Computed properties of HfTiGe2Te2 (P4mm)

This crystal was built from ZrTiGe2Te2 (P4mm) by replacing Zr by Hf.

Method
We optimised the atoms and lattice with plane-wave PBEsol in our DFT code, keeping the symmetry.

Computing times, on virtual CPUs of a shared AMD EPYC server
Method | k-points | One run
PBEsol (our DFT code) | 10×10×5 | 46 s on 1 CPU
rMS-RPBEl (VASP) | 10×10×5 | not given
HSE06 (our DFT code) | 10×10×5 | 63 s on 8 CPUs
PBEsol+DMFT (w2dynamics) | 10×10×4 | not given
One run is the wall time to compute the 6-atom cell from scratch, at fixed geometry with those k-points, plus any analysis of its bands, orbitals and charges, which differs between methods. DMFT's k-points and times are for primitive cells, which can have fewer atoms, and one run covers its bands and all the iterations of its loop.

Structure
Tetragonal, P4mm (No. 99), with a = 3.785 Å, c = 8.271 Å
Ti 1b (1/2, 1/2, 0.476)
Ge 2c (0, 1/2, 0.235)
Hf 1a (0, 0, 0.980)
Te 1a (0, 0, 0.599), 1b (1/2, 1/2, 0.842)

Properties
Property | PBEsol
Formation energy (eV/atom) | −0.688
Volume per atom (Å³) | 19.75
Bulk modulus (GPa) | 102
Shear modulus (GPa) | 68
Debye temperature from elasticity (K) | 340
Highest TO phonon at Γ (cm⁻¹) | 273

It has no band gap in PBEsol. It has none in HSE06 either. OptPBE-vdW in the program VASP has no result, as it relaxes the crystal to another structure. r2SCAN in our DFT code has no result, as it relaxes the crystal to another structure. Dynamical mean-field theory (PBEsol+DMFT in w2dynamics; U = 3.7 eV and J = 0.57 eV on Ti d; a static U of 2 eV on Te p) describes the paramagnet at 600 K. Such results depend on U and J, and some true Mott insulators stay metals. The paramagnet is a Fermi liquid. It has a mass enhancement of 1.1 and no large unscreened d moment.

Stability
At 0 K, PBEsol finds no imaginary vibration at the zone centre.